Relaxed structures from a DFT study of interstitial As in BN (F-43m)

They can include metastable forms and reference structures, such as a clean host or a free molecule. Learned potentials proposed many of the starting structures, and made any amorphous part.

A periodic cell (AsB64N64, charge +2, net moment 1 μB), relaxed in HSE06:
129
Lattice="-7.2194 0 7.2194 0 7.2194 7.2194 -7.2194 7.2194 0" pbc="T T T"
B -3.63 1.835 1.813
B -5.361 3.563 1.812
B -1.862 0.184 1.857
N -2.714 2.72 2.71
N -4.512 4.507 2.701
N -6.307 6.346 2.712
N -8.128 8.175 2.734
B -5.407 1.795 3.611
B -1.814 1.819 3.618
B -3.61 3.608 3.614
B -0.003 3.605 3.602
B -5.409 5.4 3.611
B -1.805 5.407 3.606
B -7.236 7.233 3.618
B -3.614 7.205 3.597
B -5.421 9.014 3.598
B -7.206 3.563 3.659
B -9.069 5.411 3.662
N -4.51 2.702 4.506
N -6.315 4.507 4.506
N -2.701 4.508 4.518
N -8.128 6.308 4.505
N -4.512 6.303 4.505
N -9.931 8.11 4.5
N -6.32 8.103 4.497
N -8.123 9.899 4.49
B -7.206 1.837 5.388
B -5.405 3.609 5.409
B -7.22 5.408 5.414
B -3.613 5.401 5.405
B -9.032 7.209 5.411
B -5.421 7.205 5.406
B -10.836 9 5.402
B -7.221 8.985 5.39
B -9.034 10.758 5.366
N -8.065 11.553 6.232
N -6.307 2.721 6.302
N -8.123 4.511 6.307
N -4.498 4.507 6.317
N -9.93 6.308 6.306
N -6.314 6.306 6.308
N -2.757 6.447 6.256
N -11.735 8.111 6.305
N -8.121 8.099 6.305
N -4.527 8.128 6.303
N -9.935 9.886 6.302
N -6.285 9.855 6.277
B -7.157 0.191 7.154
B -5.4 1.819 7.205
B -9.033 1.857 7.204
B -7.214 3.618 7.21
B -12.576 5.412 7.168
B -9.025 5.411 7.213
B -5.412 5.406 7.213
B -1.812 6.089 7.198
B -10.828 7.209 7.206
B -7.218 7.2 7.215
B -3.668 7.291 7.23
B -9.032 8.976 7.206
B -5.407 8.996 7.213
B -7.136 10.687 7.155
B -10.874 10.754 7.206
B -8.751 11.825 7.501
N -6.171 11.605 8.004
N -8.122 2.722 8.114
N -9.929 4.511 8.113
N -6.312 4.511 8.115
N -11.733 6.308 8.108
N -8.121 6.306 8.116
N -4.499 6.31 8.11
N -9.932 8.099 8.116
N -6.308 8.1 8.118
N -13.501 8.177 8.109
N -2.757 8.198 8.124
N -11.749 9.897 8.114
N -8.109 9.863 8.127
N -4.506 9.914 8.113
N -8.158 14.018 8.067
N -10.012 11.54 8.177
As -7.428 12.546 8.812
B -7.213 1.841 9.025
B -9.027 3.618 9.024
B -5.418 3.604 9.016
B -10.824 5.408 9.018
B -7.218 5.409 9.02
B -12.62 7.234 9.003
B -9.023 7.2 9.02
B -5.412 7.207 9.028
B -10.849 8.985 9.019
B -7.203 8.98 9.035
B -10.839 12.615 9.026
B -9.085 10.684 9.105
N -8.121 4.511 9.924
N -9.928 6.306 9.922
N -6.313 6.307 9.923
N -11.741 8.102 9.917
N -8.118 8.1 9.928
N -4.513 8.12 9.922
N -13.533 9.933 9.923
N -6.314 9.916 9.922
N -11.732 11.724 9.922
N -9.908 13.535 9.897
N -9.96 9.852 9.954
N -8.231 11.604 10.069
B -5.415 5.408 10.823
B -7.209 7.208 10.825
B -3.618 7.22 10.826
B -9.025 8.996 10.832
B -10.847 10.813 10.833
N -8.126 6.312 11.736
N -9.934 8.128 11.709
N -6.313 8.12 11.722
N -11.738 9.915 11.718
N -8.123 9.915 11.731
N -13.535 11.725 11.725
N -9.951 11.726 11.736
N -11.734 13.531 11.72
B -5.411 7.221 12.618
B -9.008 7.294 12.568
B -10.835 9.03 12.622
B -12.625 10.813 12.611
B -9.027 10.831 12.633
B -14.432 12.62 12.619
B -10.832 12.63 12.625
N -8.112 8.2 13.477
N -9.935 9.938 13.521
N -11.72 11.726 13.505
N -13.555 13.539 13.544
B -10.824 10.831 14.43

A periodic cell (AsB64N64, charge +1), relaxed in HSE06:
129
Lattice="-7.2194 0 7.2194 0 7.2194 7.2194 -7.2194 7.2194 0" pbc="T T T"
B -3.608 1.833 1.825
B -5.4 3.646 1.838
B -7.196 5.441 1.839
B -9.009 7.231 1.818
N -2.694 2.708 2.709
N -4.493 4.505 2.709
N -6.285 6.34 2.746
N -8.111 8.134 2.713
B -5.399 1.812 3.627
B -7.201 3.607 3.624
B -3.588 3.591 3.609
B -8.985 5.441 3.63
B -5.388 5.369 3.606
B -10.807 7.233 3.628
B -3.596 7.207 3.636
B -7.197 7.253 3.627
B -9.015 9.034 3.618
N -6.38 8.35 4.432
N -4.489 2.701 4.522
N -6.3 4.488 4.524
N -2.651 4.454 4.497
N -4.41 6.13 4.469
N -8.075 6.339 4.539
N -9.901 8.131 4.525
N -8.131 9.966 4.517
B -7.199 1.813 5.426
B -8.987 3.646 5.425
B -5.395 3.583 5.432
B -3.521 5.287 5.369
B -10.8 5.445 5.428
B -7.224 5.362 5.441
B -12.614 7.235 5.431
B -8.992 7.233 5.43
B -5.443 7.982 5.386
B -10.805 9.024 5.433
B -7.265 9.134 5.432
B -9.001 10.825 5.428
B -5.176 6.573 5.678
N -2.536 6.202 6.227
N -6.302 2.701 6.335
N -8.118 4.501 6.333
N -9.898 6.337 6.333
N -11.709 8.13 6.334
N -8.08 8.134 6.322
N -4.545 8.678 6.262
N -9.893 9.919 6.336
N -6.357 10.038 6.341
N -8.096 11.74 6.332
N -4.474 4.452 6.351
N -6.367 6.11 6.426
As -3.847 7.132 6.985
B -9.002 1.834 7.219
B -7.218 3.589 7.24
B -10.803 3.665 7.241
B -12.617 5.445 7.244
B -9.004 5.428 7.235
B -14.417 7.234 7.238
B -10.805 7.233 7.239
B -7.191 7.198 7.231
B -12.612 9.024 7.24
B -8.995 9.028 7.244
B -10.795 10.802 7.25
B -7.222 10.885 7.25
B -8.956 12.611 7.246
B -5.46 5.28 7.311
B -5.446 9.235 7.282
N -8.117 2.707 8.131
N -9.905 4.539 8.14
N -11.711 6.337 8.144
N -8.103 6.327 8.142
N -13.519 8.132 8.141
N -9.9 8.13 8.142
N -6.274 8.136 8.11
N -2.692 8.165 8.135
N -11.706 9.919 8.149
N -8.099 9.944 8.14
N -9.901 11.737 8.142
N -8.101 13.553 8.14
N -6.329 4.449 8.178
N -4.5 10.005 8.173
N -6.303 11.77 8.15
N -4.595 6.198 8.295
B -9.014 3.619 9.033
B -10.812 5.429 9.042
B -7.215 5.414 9.048
B -9.004 7.228 9.043
B -14.428 9.035 9.031
B -10.8 9.03 9.049
B -7.202 9.039 9.038
B -12.617 10.825 9.045
B -8.995 10.84 9.048
B -12.614 7.235 9.051
B -5.431 7.225 9.09
B -10.798 12.61 9.092
N -8.112 4.523 9.933
N -9.906 6.329 9.944
N -8.103 8.135 9.938
N -4.498 8.13 9.94
N -9.9 9.945 9.941
N -6.299 9.934 9.938
N -13.528 9.968 9.911
N -11.71 11.74 9.948
N -8.095 11.749 9.947
N -9.902 13.552 9.944
N -6.321 6.33 9.953
N -11.719 8.138 9.959
B -7.211 3.64 10.834
B -9 5.415 10.832
B -7.203 7.233 10.842
B -9.003 9.041 10.84
B -12.612 9.139 10.776
B -10.794 10.887 10.821
B -12.617 12.656 10.847
N -8.091 6.331 11.723
N -6.3 8.132 11.744
N -8.104 9.934 11.743
N -11.701 10.042 11.682
N -13.527 11.767 11.736
N -9.891 11.771 11.739
N -11.711 13.556 11.743
N -9.928 8.142 11.764
B -8.956 7.228 12.613
B -10.756 9.245 12.593
B -12.625 10.905 12.638
B -14.418 12.657 12.647
N -8.105 8.131 13.545
N -9.868 10.008 13.543
N -11.711 11.77 13.55
N -13.519 13.556 13.551

A periodic cell (AsB64N64, net moment 1 μB), relaxed in HSE06:
129
Lattice="-7.2194 0 7.2194 0 7.2194 7.2194 -7.2194 7.2194 0" pbc="T T T"
B -1.823 3.588 1.804
B -3.628 5.4 1.806
B -5.432 7.195 1.813
B -7.254 8.987 1.806
B -7.161 5.362 2.026
B -9.137 7.209 2.017
N -2.723 2.688 2.707
N -4.526 4.5 2.71
N -6.27 6.308 2.795
N -8.149 8.132 2.773
B -3.629 3.592 3.602
B -0.017 3.587 3.597
B -5.404 5.405 3.646
B -1.823 5.402 3.592
B -3.634 7.215 3.596
B -9.044 9.024 3.638
B -5.434 9.013 3.612
B -7.201 3.576 3.686
B -9.055 5.391 3.692
B -10.881 7.239 3.69
B -7.224 7.218 3.658
N -4.527 2.697 4.511
N -6.318 4.496 4.543
N -2.731 4.496 4.485
N -8.137 6.308 4.547
N -4.536 6.314 4.502
N -9.95 8.123 4.542
N -6.329 8.122 4.535
N -8.137 9.911 4.505
B -5.44 3.601 5.412
B -1.821 3.582 5.373
B -7.23 5.4 5.438
B -3.659 5.411 5.359
B -9.043 7.215 5.438
B -5.43 7.214 5.426
B -10.842 9.006 5.412
B -7.236 9.022 5.428
B -3.63 9.017 5.414
B -5.431 10.818 5.416
N -2.793 6.373 6.145
N -8.095 11.697 6.183
N -6.333 2.692 6.316
N -8.138 4.494 6.331
N -4.567 4.5 6.277
N -9.945 6.306 6.33
N -6.334 6.31 6.327
N -11.746 8.11 6.315
N -8.136 8.116 6.329
N -4.53 8.123 6.32
N -9.947 9.884 6.28
N -6.332 9.93 6.324
B -1.769 5.542 6.811
B -3.743 3.488 7.107
B -7.234 3.587 7.224
B -9.041 5.4 7.229
B -5.44 5.405 7.225
B -10.849 7.212 7.224
B -7.234 7.213 7.228
B -3.632 7.212 7.208
B -12.668 8.99 7.225
B -9.037 9.014 7.227
B -5.432 9.022 7.224
B -1.803 8.991 7.218
B -7.237 10.838 7.222
B -3.627 10.811 7.227
B -5.432 12.637 7.216
N -8.089 13.621 7.48
N -8.139 2.679 8.123
N -9.943 4.495 8.124
N -6.336 4.496 8.123
N -11.75 6.306 8.124
N -8.138 6.307 8.123
N -4.577 6.356 8.133
N -13.571 8.076 8.106
N -9.942 8.115 8.123
N -6.332 8.118 8.124
N -2.705 8.066 8.139
N -11.789 9.876 8.113
N -8.085 9.88 8.135
N -4.528 9.914 8.127
As -9.879 11.803 8.123
N -6.356 11.755 8.144
N -8.2 13.432 8.733
B -5.442 3.591 9.026
B -7.236 5.403 9.024
B -9.039 7.212 9.024
B -5.452 7.236 9.025
B -10.846 9.012 9.024
B -7.208 9.001 9.026
B -3.625 9.003 9.032
B -5.431 10.822 9.033
B -3.771 5.563 9.192
B -8.871 10.698 9.184
N -8.138 4.494 9.916
N -9.946 6.309 9.917
N -6.337 6.31 9.923
N -11.753 8.114 9.92
N -8.134 8.113 9.922
N -4.535 8.121 9.938
N -13.56 9.899 9.918
N -6.32 9.917 9.938
N -9.933 9.89 9.961
N -11.791 11.724 9.968
N -8.071 11.659 10.082
N -10.034 13.577 10.094
B -5.447 5.4 10.843
B -7.229 7.218 10.815
B -9.042 9.008 10.837
B -5.424 9.022 10.825
B -10.848 10.819 10.846
N -8.132 6.314 11.694
N -9.953 8.133 11.697
N -6.321 8.121 11.711
N -11.751 9.916 11.734
N -8.132 9.913 11.744
N -13.543 11.709 11.704
N -11.753 13.527 11.745
N -9.953 11.708 11.769
B -9.056 7.256 12.55
B -7.193 5.395 12.561
B -5.398 7.211 12.6
B -7.229 9.038 12.603
B -9.039 10.804 12.657
B -10.854 12.622 12.655
N -8.123 8.17 13.444
N -13.47 13.53 13.436
N -9.945 9.901 13.548
N -11.752 11.715 13.547
B -7.113 7.278 14.232

A periodic cell (AsB64N64, charge -1), relaxed in HSE06:
129
Lattice="-7.2194 0 7.2194 0 7.2194 7.2194 -7.2194 7.2194 0" pbc="T T T"
B -1.823 3.589 1.803
B -3.636 5.402 1.803
B -5.455 7.189 1.812
B -7.256 8.99 1.812
B -7.225 5.359 2.026
B -9.085 7.22 2.026
N -2.724 2.695 2.706
N -4.532 4.502 2.706
N -6.279 6.301 2.796
N -8.144 8.166 2.796
B -3.632 3.594 3.598
B -0.012 3.588 3.597
B -5.413 5.407 3.642
B -1.823 5.403 3.592
B -3.638 7.214 3.597
B -9.038 9.033 3.642
B -5.433 9.012 3.613
B -7.205 3.569 3.69
B -9.055 5.39 3.686
B -10.875 7.24 3.69
B -7.224 7.221 3.653
N -4.528 2.698 4.511
N -6.319 4.495 4.546
N -2.731 4.495 4.479
N -8.137 6.309 4.549
N -4.535 6.311 4.503
N -9.95 8.126 4.546
N -6.325 8.121 4.537
N -8.135 9.911 4.503
B -5.438 3.603 5.416
B -1.814 3.576 5.364
B -7.23 5.402 5.437
B -3.65 5.412 5.364
B -9.044 7.216 5.437
B -5.424 7.213 5.426
B -10.843 9.007 5.416
B -7.232 9.021 5.426
B -3.627 9.015 5.415
B -5.43 10.818 5.415
N -2.778 6.359 6.149
N -8.086 11.667 6.149
N -6.335 2.695 6.316
N -8.139 4.497 6.33
N -4.563 4.499 6.281
N -9.949 6.306 6.331
N -6.33 6.311 6.328
N -11.75 8.111 6.317
N -8.135 8.115 6.328
N -4.522 8.119 6.321
N -9.946 9.882 6.281
N -6.327 9.924 6.321
B -1.711 5.516 6.808
B -3.736 3.49 7.121
B -7.234 3.589 7.225
B -9.044 5.401 7.228
B -5.431 5.407 7.227
B -10.857 7.212 7.225
B -7.232 7.213 7.227
B -3.606 7.205 7.212
B -12.679 8.986 7.23
B -9.039 9.014 7.227
B -5.426 9.02 7.222
B -1.801 8.988 7.215
B -7.241 10.839 7.212
B -3.632 10.813 7.225
B -5.457 12.645 7.215
N -8.078 13.591 7.48
N -8.139 2.685 8.122
N -9.947 4.498 8.122
N -6.332 4.499 8.124
N -11.76 6.307 8.123
N -8.138 6.307 8.123
N -4.569 6.358 8.134
N -13.585 8.08 8.107
N -9.947 8.113 8.124
N -6.329 8.116 8.123
N -2.695 8.075 8.14
N -11.793 9.872 8.113
N -8.088 9.876 8.133
N -4.529 9.916 8.125
As -9.852 11.815 8.118
N -6.371 11.75 8.14
N -8.225 13.439 8.769
B -5.436 3.592 9.026
B -7.233 5.404 9.024
B -9.042 7.212 9.024
B -5.445 7.236 9.023
B -10.853 9.01 9.026
B -7.209 9.001 9.023
B -3.618 9.002 9.026
B -5.443 10.827 9.026
B -3.749 5.57 9.19
B -8.875 10.695 9.19
N -8.137 4.496 9.915
N -9.95 6.309 9.915
N -6.333 6.31 9.921
N -11.76 8.11 9.919
N -8.135 8.112 9.921
N -4.531 8.123 9.936
N -13.555 9.905 9.92
N -6.322 9.914 9.937
N -9.938 9.884 9.964
N -11.781 11.727 9.964
N -8.078 11.636 10.101
N -10.028 13.586 10.101
B -5.439 5.4 10.84
B -7.229 7.217 10.814
B -9.045 9.006 10.839
B -5.423 9.022 10.823
B -10.847 10.818 10.845
N -8.131 6.314 11.69
N -9.954 8.129 11.698
N -6.322 8.124 11.706
N -11.75 9.915 11.734
N -8.135 9.912 11.744
N -13.536 11.71 11.698
N -11.753 13.53 11.744
N -9.956 11.709 11.771
B -7.191 5.393 12.561
B -5.404 7.211 12.6
B -9.052 7.255 12.561
B -7.234 9.042 12.6
B -9.042 10.805 12.655
B -10.86 12.623 12.655
N -8.125 8.19 13.427
N -13.476 13.54 13.428
N -9.947 9.905 13.547
N -11.759 11.717 13.548
B -7.167 7.279 14.24

A periodic cell (AsB64N64, charge -3), relaxed in HSE06:
129
Lattice="-7.2194 0 7.2194 0 7.2194 7.2194 -7.2194 7.2194 0" pbc="T T T"
B -3.609 3.606 0.021
B -5.412 5.415 0.023
B -3.606 1.796 1.822
B -0.035 1.827 1.819
B -5.401 3.623 1.841
B -1.793 3.576 1.814
B -3.605 5.409 1.834
B -5.417 7.229 1.84
B -7.189 5.427 1.855
B -8.996 7.219 1.864
N -2.715 2.7 2.725
N -4.508 4.518 2.739
N -6.307 6.325 2.745
N -8.124 8.121 2.737
B -7.218 3.615 3.647
B -3.587 3.624 3.646
B -0.009 3.612 3.619
B -1.811 5.397 3.638
B -10.826 7.224 3.643
B -3.615 7.217 3.634
B -7.212 7.256 3.648
B -9.025 9.031 3.62
B -5.448 9.03 3.639
B -5.411 1.835 3.659
B -8.998 5.414 3.671
B -5.398 5.437 3.651
N -4.513 2.709 4.54
N -6.322 4.512 4.541
N -2.679 4.485 4.517
N -8.128 6.319 4.543
N -4.508 6.327 4.487
N -9.931 8.124 4.537
N -6.388 8.173 4.485
N -8.137 9.936 4.523
B -7.206 1.807 5.444
B -9.042 3.602 5.449
B -5.42 3.581 5.433
B -1.807 3.622 5.415
B -10.831 5.409 5.438
B -7.255 5.417 5.435
B -12.635 7.224 5.435
B -9.026 7.222 5.44
B -10.831 9.03 5.438
B -7.225 9.039 5.41
B -3.679 9.086 5.426
B -5.432 10.842 5.415
B -3.682 5.571 5.651
B -5.252 7.201 5.669
N -4.762 8.538 6.169
N -6.331 2.689 6.34
N -4.569 4.411 6.338
N -8.154 4.492 6.341
N -2.288 6.214 6.295
N -9.935 6.317 6.339
N -6.426 6.275 6.34
N -11.733 8.121 6.339
N -8.14 8.129 6.337
N -9.929 9.923 6.338
N -6.398 10.015 6.336
N -8.068 11.698 6.332
N -4.184 6.668 6.569
B -3.004 7.402 6.877
B -2.11 8.723 6.926
B -5.664 5.178 7.165
B -9.038 5.398 7.245
B -14.419 7.234 7.243
B -10.834 7.218 7.246
B -7.253 7.22 7.242
B -12.648 9.022 7.246
B -9.029 9.028 7.24
B -5.466 9.143 7.198
B -10.837 10.809 7.243
B -7.227 10.845 7.232
B -8.875 12.59 7.245
B -7.307 3.529 7.281
N -9.933 4.51 8.143
N -11.732 6.319 8.145
N -13.532 8.126 8.148
N -9.934 8.123 8.144
N -6.394 8.199 8.146
N -8.13 9.934 8.147
N -9.852 11.679 8.147
N -8.116 2.717 8.203
N -6.431 4.409 8.159
N -8.145 6.315 8.15
As -4.584 6.268 8.152
N -11.736 9.918 8.151
N -4.518 9.956 8.156
N -6.308 11.74 8.155
N -8.063 13.529 8.181
N -2.697 8.06 8.255
B -7.257 5.394 9.049
B -7.254 9.056 9.046
B -12.663 10.806 9.049
B -9.036 7.214 9.055
B -10.841 9.021 9.058
B -9 10.805 9.053
B -5.556 7.425 9.154
B -10.636 12.514 9.155
N -9.928 6.312 9.94
N -11.739 8.127 9.943
N -8.132 8.13 9.946
N -13.54 9.931 9.948
N -9.926 9.926 9.945
N -8.135 4.518 9.953
N -6.342 6.337 9.955
N -4.533 8.181 10.001
N -6.322 9.942 9.959
N -11.718 11.721 9.952
N -8.107 11.729 9.964
N -9.866 13.514 10.012
B -7.223 7.217 10.844
B -10.844 10.829 10.845
B -12.631 12.645 10.841
B -9.043 9.013 10.856
N -8.071 6.307 11.69
N -9.928 8.114 11.716
N -6.309 8.128 11.747
N -11.749 9.986 11.679
N -13.531 11.748 11.729
N -11.731 13.54 11.749
N -8.126 9.925 11.756
N -9.928 11.733 11.755
B -8.909 7.204 12.616
B -14.423 12.631 12.635
N -8.039 8.113 13.511
N -9.965 9.964 13.517
N -11.739 11.739 13.552
N -13.524 13.535 13.552

A periodic cell (AsB64N64, charge +5), relaxed in HSE06:
129
Lattice="-7.2194 0 7.2194 0 7.2194 7.2194 -7.2194 7.2194 0" pbc="T T T"
B -5.39 3.598 1.826
B -3.671 1.866 1.867
B -7.104 5.293 1.926
B -9.046 7.246 1.982
N -2.702 2.706 2.706
N -4.498 4.509 2.71
N -6.302 6.316 2.705
N -8.104 8.132 2.723
B -5.391 1.822 3.601
B -7.188 3.609 3.611
B -3.605 3.609 3.612
B -9 5.41 3.635
B -5.39 5.396 3.623
B -10.814 7.228 3.623
B -7.203 7.216 3.641
B -9.025 9.04 3.639
N -4.499 2.708 4.51
N -6.301 4.51 4.511
N -2.701 4.513 4.513
N -8.105 6.316 4.512
N -4.503 6.314 4.51
N -9.913 8.124 4.513
N -6.306 8.12 4.509
N -8.113 9.927 4.51
B -7.111 1.921 5.298
B -12.532 7.234 5.342
B -9.001 3.635 5.411
B -5.391 3.619 5.399
B -10.789 5.413 5.414
B -7.208 5.418 5.419
B -3.67 5.354 5.356
B -9.006 7.221 5.423
B -5.436 7.21 5.404
B -10.801 9.031 5.408
B -7.215 9.018 5.42
B -9.024 10.8 5.399
N -6.304 2.704 6.317
N -8.106 4.513 6.316
N -4.503 4.511 6.313
N -9.908 6.316 6.316
N -6.311 6.314 6.313
N -2.699 6.319 6.318
N -11.709 8.122 6.315
N -8.109 8.121 6.315
N -4.532 8.131 6.306
N -9.912 9.924 6.313
N -6.306 9.927 6.316
N -8.102 11.714 6.305
B -9.05 1.983 7.249
B -10.815 3.622 7.231
B -7.203 3.64 7.218
B -12.531 5.34 7.237
B -9.007 5.422 7.223
B -5.435 5.403 7.211
As -14.241 7.216 7.217
B -10.788 7.218 7.22
B -7.217 7.219 7.22
B -3.832 7.223 7.221
B -1.992 7.221 7.216
B -9.006 9.015 7.217
B -5.436 9.036 7.229
B -12.534 9.096 7.204
B -10.813 10.816 7.211
B -7.201 10.796 7.222
B -9.043 12.456 7.193
N -8.104 2.725 8.132
N -9.913 4.513 8.124
N -6.306 4.51 8.119
N -11.708 6.314 8.122
N -8.109 6.316 8.12
N -4.532 6.309 8.129
N -9.908 8.121 8.12
N -6.311 8.124 8.123
N -2.702 8.12 8.119
N -11.693 9.947 8.12
N -8.105 9.924 8.12
N -4.504 9.927 8.124
N -9.919 11.711 8.12
N -6.301 11.732 8.12
N -8.25 13.542 8.118
N -13.392 8.246 8.249
B -9.025 3.638 9.042
B -10.801 5.406 9.034
B -7.214 5.419 9.019
B -9.007 7.216 9.016
B -5.436 7.228 9.036
B -10.791 9.024 9.024
B -7.208 9.02 9.021
B -12.614 10.843 9.025
B -9 10.802 9.028
B -10.825 12.626 9.031
B -12.533 7.2 9.097
B -14.434 9.093 9.094
N -8.113 4.511 9.926
N -9.912 6.313 9.924
N -6.306 6.317 9.927
N -11.693 8.121 9.946
N -8.106 8.121 9.923
N -4.504 8.124 9.927
N -13.517 9.943 9.942
N -9.902 9.927 9.926
N -6.301 9.927 9.928
N -11.71 11.734 9.921
N -8.1 11.726 9.93
N -9.92 13.535 9.944
B -9.024 5.398 10.801
B -10.814 7.209 10.816
B -7.202 7.221 10.798
B -12.615 9.024 10.843
B -9.001 9.027 10.803
B -14.429 10.828 10.829
B -10.806 10.828 10.828
B -12.614 12.632 10.813
N -8.102 6.305 11.713
N -9.92 8.121 11.71
N -6.303 8.12 11.733
N -11.711 9.923 11.732
N -8.101 9.93 11.726
N -13.517 11.713 11.711
N -9.902 11.729 11.728
N -11.692 13.535 11.708
B -9.047 7.191 12.455
B -10.826 9.031 12.626
B -12.614 10.813 12.632
B -14.43 12.562 12.564
N -13.387 13.404 13.408
N -8.251 8.121 13.539
N -9.922 9.945 13.534
N -11.692 11.709 13.533

A periodic cell (AsB64N64, charge -2, net moment 1 μB), relaxed in HSE06:
129
Lattice="-7.2194 0 7.2194 0 7.2194 7.2194 -7.2194 7.2194 0" pbc="T T T"
B -3.609 5.332 1.797
B -0.119 1.946 1.998
B -5.035 6.873 2.165
N -2.714 2.707 2.704
N -4.515 4.46 2.712
N -6.361 6.315 2.707
N -8.178 8.141 2.758
B -1.84 1.805 3.635
B -3.622 3.606 3.6
B -0.008 3.639 3.635
B -5.382 5.449 3.575
B -7.232 7.229 3.621
B -3.601 7.229 3.698
B -5.411 9.049 3.729
N -4.519 2.728 4.479
N -2.719 4.516 4.507
N -6.325 4.554 4.469
N -8.131 6.326 4.502
N -9.941 8.125 4.502
N -8.142 9.932 4.522
N -4.513 6.31 4.564
N -6.355 8.128 4.556
B -5.427 3.69 5.336
B -3.61 1.812 5.372
B -1.826 3.608 5.416
B -10.823 5.416 5.417
B -7.23 5.431 5.396
B -3.622 5.424 5.42
B -0.009 5.387 5.384
B -9.056 7.201 5.428
B -5.426 7.219 5.432
B -7.252 9.017 5.436
B -5.414 10.824 5.417
N -6.346 2.846 6.177
N -11.745 8.186 6.184
N -8.131 4.529 6.3
N -4.52 4.543 6.295
N -9.922 6.288 6.275
N -6.335 6.324 6.319
N -2.714 6.319 6.317
N -8.149 8.119 6.322
N -4.518 8.128 6.323
N -9.943 9.934 6.309
N -6.339 9.92 6.321
N -8.143 11.719 6.309
B -5.348 2.075 6.948
B -0.119 7.024 7.076
B -7.234 3.655 7.189
B -3.609 3.653 7.213
B -9.052 5.429 7.199
B -5.428 5.428 7.209
B -1.84 5.389 7.219
B -7.247 7.221 7.221
B -3.618 7.221 7.215
B -9.057 9.01 7.235
B -5.428 9.025 7.219
B -1.809 9.025 7.219
B -7.253 10.807 7.226
B -5.413 12.512 7.193
B -11.063 7.281 7.363
N -11.685 5.935 8.034
As -13.58 8.217 8.023
N -8.145 2.74 8.127
N -9.889 4.47 8.115
N -6.339 4.535 8.113
N -8.137 6.319 8.116
N -4.523 6.325 8.117
N -9.899 8.119 8.125
N -6.333 8.124 8.119
N -2.711 8.123 8.119
N -8.149 9.92 8.123
N -4.518 9.92 8.115
N -11.743 10.057 8.056
N -9.941 11.74 8.117
N -6.356 11.685 8.112
N -8.178 13.483 8.1
N -11.988 7.849 8.39
B -9.032 3.621 9.014
B -5.424 3.644 9.014
B -7.243 5.427 9.016
B -3.621 5.417 9.023
B -9.047 7.226 9.021
B -5.431 7.224 9.02
B -1.821 7.219 9.024
B -11.063 8.88 8.959
B -7.248 9.025 9.024
B -3.618 9.029 9.023
B -9.055 10.816 9.044
B -5.427 10.813 9.025
B -7.232 12.623 9.014
N -8.13 4.519 9.928
N -9.918 6.316 9.929
N -6.331 6.323 9.919
N -8.136 8.127 9.924
N -4.523 8.125 9.917
N -6.335 9.923 9.918
N -11.742 11.747 9.923
N -8.13 11.741 9.916
N -9.937 13.541 9.92
N -13.546 9.987 9.995
N -9.921 9.968 9.955
N -11.682 8.202 10.303
B -9.036 5.426 10.819
B -5.423 5.418 10.825
B -7.243 7.228 10.817
B -3.621 7.221 10.827
B -9.05 9.048 10.817
B -5.428 9.035 10.816
B -10.822 10.827 10.828
B -7.23 10.849 10.814
B -9.028 12.636 10.827
N -8.131 6.314 11.723
N -6.339 8.13 11.707
N -8.131 9.943 11.714
N -13.548 11.732 11.727
N -9.932 11.739 11.723
N -11.742 13.538 11.714
N -9.888 8.129 11.775
N -11.735 9.966 11.782
B -9.031 7.23 12.625
B -5.425 7.229 12.598
B -10.821 9.034 12.645
B -7.234 9.055 12.589
B -9.029 10.842 12.623
N -8.144 8.116 13.502
N -9.916 9.924 13.539
N -11.736 11.677 13.492
N -13.547 13.465 13.47
B -10.822 10.82 14.43
